Relaxed structures: ScNiSb

One point defect at a time was put into ScNiSb: Ni-on-Sc antisite; Sc-on-Ni antisite; O interstitial. The perfect cell has 24 atoms. Its lattice was held, and the atoms relaxed.

ScNiSb (F-43m), relaxed in TPSS (VASP):
{"group": "F-43m", "cell": {"a": 6.075}, "sites": [["Ni", "4c", 0.25, 0.25, 0.25], ["Sb", "4a", 0, 0, 0], ["Sc", "4b", 0, 0, 0.5]]}

A neutral Ni-on-Sc antisite in ScNiSb (F-43m), 24-atom cell, spin-polarized, relaxed in PBEsol (VASP):
{"group": "F-43m", "cell": {"a": 12.073}, "sites": [["Ni", "4d", 0.25, 0.25, 0.75], ["Ni", "16e", 0.1252, 0.1252, 0.3748], ["Ni", "16e", 0.1262, 0.1262, 0.8738], ["Sb", "4a", 0, 0, 0], ["Sb", "4b", 0, 0, 0.5], ["Sb", "24g", 0.0042, 0.25, 0.75], ["Sc", "4c", 0.25, 0.25, 0.25], ["Sc", "24f", 0, 0, 0.2505]]}

A neutral Sc-on-Ni antisite in ScNiSb (F-43m), 24-atom cell, spin-polarized, relaxed in PBEsol (VASP):
{"group": "F-43m", "cell": {"a": 12.073}, "sites": [["Ni", "4b", 0, 0, 0.5], ["Ni", "24g", 0.0004, 0.25, 0.75], ["Sb", "16e", 0.1216, 0.1216, 0.6216], ["Sb", "16e", 0.1282, 0.1282, 0.1282], ["Sc", "4a", 0, 0, 0], ["Sc", "16e", 0.1258, 0.1258, 0.3742], ["Sc", "16e", 0.1374, 0.1374, 0.8626]]}

A neutral O interstitial in ScNiSb (F-43m), 24-atom cell, relaxed in PBEsol (VASP):
25
Lattice="0 6.0365 6.0365 6.0365 0 6.0365 6.0365 6.0365 0" pbc="T T T"
Ni 1.515 1.543 1.479
Ni 4.553 4.545 1.49
Sb 3.015 0.031 2.982
Sc 6.047 6.075 2.984
Sc 2.962 3.022 3.085
Ni 1.411 4.767 4.386
Ni 4.589 1.494 4.513
Ni 7.552 4.557 4.49
Ni 4.542 7.579 4.49
O 7.858 8.981 4.795
Sc 6.135 3.045 5.932
Sc 6.147 9.059 5.937
Sc 9.073 5.955 6.011
Sc 2.993 6.084 5.967
Sb 6.044 6.068 5.989
Sb 3.074 9.056 6.048
Sb 9.325 8.802 6.262
Ni 4.463 4.586 7.437
Ni 7.575 7.53 7.563
Sb 5.908 3.062 8.882
Sc 6.01 6.095 8.984
Sb 9.078 6.053 9.019
Sb 6.023 9.079 8.997
Sc 8.994 9.082 9.109
Sb 6.045 6.053 12.052

A neutral O interstitial in ScNiSb (F-43m), 24-atom cell, relaxed in TPSS (VASP):
25
Lattice="0 6.0751 6.0751 6.0751 0 6.0751 6.0751 6.0751 0" pbc="T T T"
Ni 1.524 1.554 1.487
Ni 4.582 4.575 1.5
Sb 3.035 0.034 3.002
Sc 6.085 6.115 3.003
Sc 2.986 3.042 3.097
Ni 1.435 4.79 4.428
Ni 4.618 1.506 4.544
Ni 7.6 4.591 4.518
Ni 4.569 7.629 4.517
O 7.894 8.998 4.812
Sc 6.172 3.066 5.97
Sc 3.014 6.124 6.007
Sb 6.084 6.109 6.028
Sc 6.179 9.117 5.979
Sc 9.132 6.001 6.05
Sb 3.091 9.116 6.084
Sb 9.378 8.876 6.296
Ni 4.496 4.62 7.489
Ni 7.626 7.581 7.611
Sb 5.942 3.079 8.935
Sc 6.052 6.13 9.045
Sb 9.136 6.091 9.078
Sb 6.062 9.137 9.055
Sc 9.052 9.141 9.166
Sb 6.085 6.091 12.129
